Relaxed structures: VNiSi

In VNiSi, every Ni atom was replaced by Co or Pt. Each began in the structure of VNiSi, and the atoms and the lattice relaxed within its symmetry.

VPtSi (F-43m), held on the lattice of VNiSi, spin-polarized, relaxed in PBE (GPAW):
{"group": "F-43m", "cell": {"a": 5.49}, "sites": [["Pt", "4a", 0, 0, 0], ["Si", "4d", 0.25, 0.25, 0.75], ["V", "4c", 0.25, 0.25, 0.25]]}
